Relaxed structures: Sc5GaN6

Films of Sc5GaN6 with (010) faces were cut to different thicknesses. Each has the bulk's composition, and bare surfaces. Indices refer to the conventional cell of the ordered crystal (C2/m). On the cubic axes of the simpler crystal in which Sc and Ga aren't told apart, (010) is of the type {110}. The in-plane lattice was held at the bulk's, and all atoms relaxed.

The (010) surface of Sc5GaN6 (C2/m), 4.7 Å film, relaxed in r2SCAN (VASP):
12
Lattice="5.4749 0.0006 0 -1.8302 5.1617 0 0 0 16.1436" pbc="T T F"
Sc 0 0 6.591
N 3.676 1.329 6.571
Sc 1.822 2.581 6.591
N -0.031 3.833 6.571
Sc 2.737 0 8.072
N 0.943 1.268 8.072
Ga -0.915 2.581 8.072
N 2.702 3.894 8.072
Sc 0 0 9.552
N 3.676 1.329 9.573
Sc 1.822 2.581 9.552
N -0.031 3.833 9.573

The (010) surface of Sc5GaN6 (C2/m), 4.7 Å film, relaxed in PBEsol (Quantum ESPRESSO):
12
Lattice="5.4311 -0.0002 0 -1.8163 5.1204 0 0 0 16.1436" pbc="T T F"
Sc 0 0 6.602
N 3.642 1.312 6.572
Sc 1.807 2.56 6.602
N -0.027 3.809 6.572
Sc 2.716 0 8.072
N 0.939 1.255 8.072
Ga -0.908 2.56 8.072
N 2.676 3.865 8.072
Sc 0 0 9.542
Sc 1.807 2.56 9.541
N 3.642 1.312 9.571
N -0.027 3.809 9.571

The (010) surface of Sc5GaN6 (C2/m), 9.4 Å film, relaxed in r2SCAN (VASP):
24
Lattice="5.4749 0.0006 0 -1.8302 5.1617 0 0 0 20.853" pbc="T T F"
Sc 0 0 6.601
N 3.656 1.3 6.552
Sc 1.822 2.581 6.592
N -0.011 3.862 6.552
Ga -0.915 2.581 7.741
N 0.916 1.289 7.948
N 2.728 3.873 7.948
Sc 2.737 0 7.986
Sc 0 0 9.724
N 3.642 1.266 9.699
Sc 1.822 2.581 9.681
N 0.003 3.896 9.699
Sc -0.915 2.581 11.129
Sc 2.737 0 11.172
N 0.918 1.315 11.154
N 2.727 3.847 11.154
N 3.643 1.292 12.905
Sc 1.822 2.581 12.867
N 0.001 3.87 12.905
Ga 0 0 13.112
Sc 2.737 0 14.261
N 0.904 1.281 14.301
Sc -0.915 2.581 14.252
N 2.741 3.881 14.301

The (010) surface of Sc5GaN6 (C2/m), 9.4 Å film, relaxed in PBEsol (Quantum ESPRESSO):
24
Lattice="5.4311 -0.0002 0 -1.8163 5.1204 0 0 0 20.853" pbc="T T F"
Sc 0 0 6.636
N 3.624 1.287 6.587
Sc 1.807 2.56 6.629
N -0.01 3.833 6.587
Ga -0.908 2.56 7.801
Sc 2.716 0 8.01
N 0.917 1.272 7.977
N 2.698 3.848 7.977
Sc 0 0 9.725
N 3.614 1.257 9.708
Sc 1.807 2.56 9.688
N 0.001 3.863 9.708
N 0.909 1.303 11.145
Sc -0.908 2.56 11.128
N 2.706 3.817 11.145
Sc 2.716 0 11.165
Sc 1.807 2.56 12.843
N 3.606 1.288 12.876
N 0.009 3.832 12.876
Ga 0 0 13.052
Sc 2.716 0 14.224
Sc -0.908 2.56 14.217
N 0.899 1.273 14.266
N 2.716 3.847 14.266

The (010) surface of Sc5GaN6 (C2/m), 14.1 Å film, relaxed in r2SCAN (VASP):
36
Lattice="5.4749 0.0006 0 -1.8302 5.1617 0 0 0 25.5624" pbc="T T F"
N 3.661 1.307 6.54
N -0.017 3.855 6.54
Sc 0 0 6.583
Sc 1.822 2.581 6.578
Ga -0.915 2.581 7.776
Sc 2.737 0 7.975
N 0.921 1.286 7.951
N 2.724 3.876 7.951
N 3.646 1.281 9.648
N -0.001 3.881 9.648
Sc 0 0 9.668
Sc 1.822 2.581 9.651
Sc 2.737 0 11.195
N 0.908 1.292 11.189
Sc -0.915 2.581 11.173
N 2.737 3.871 11.189
Ga 0 0 12.781
N 3.666 1.28 12.781
Sc 1.822 2.581 12.781
N -0.021 3.883 12.781
Sc 2.737 0 14.367
N 0.908 1.292 14.373
Sc -0.915 2.581 14.389
N 2.737 3.871 14.373
Sc 0 0 15.895
N 3.646 1.281 15.914
Sc 1.822 2.581 15.912
N -0.001 3.881 15.914
Sc 2.737 0 17.587
N 0.921 1.286 17.612
N 2.724 3.876 17.612
Ga -0.915 2.581 17.786
Sc 0 0 18.979
N 3.661 1.307 19.022
Sc 1.822 2.581 18.984
N -0.017 3.855 19.022

The (010) surface of Sc5GaN6 (C2/m), 14.1 Å film, relaxed in PBEsol (Quantum ESPRESSO):
36
Lattice="5.4311 -0.0002 0 -1.8163 5.1204 0 0 0 25.5624" pbc="T T F"
Sc 0 0 6.635
N 3.629 1.293 6.592
Sc 1.807 2.56 6.632
N -0.014 3.827 6.592
Ga -0.908 2.56 7.85
Sc 2.716 0 8.017
N 0.921 1.27 7.996
N 2.694 3.85 7.996
Sc 0 0 9.692
N 3.619 1.269 9.679
Sc 1.807 2.56 9.678
N -0.005 3.851 9.679
Sc 2.716 0 11.206
N 0.903 1.285 11.195
Sc -0.908 2.56 11.189
N 2.712 3.835 11.195
Ga 0 0 12.781
N 3.625 1.277 12.781
Sc 1.807 2.56 12.781
N -0.01 3.843 12.781
Sc 2.716 0 14.356
N 0.903 1.285 14.367
Sc -0.908 2.56 14.373
N 2.712 3.835 14.367
Sc 0 0 15.871
N 3.619 1.269 15.884
Sc 1.807 2.56 15.884
N -0.005 3.851 15.884
Sc 2.716 0 17.546
N 0.921 1.27 17.566
N 2.694 3.85 17.566
Ga -0.908 2.56 17.713
Sc 0 0 18.927
Sc 1.807 2.56 18.931
N 3.629 1.293 18.97
N -0.014 3.827 18.97
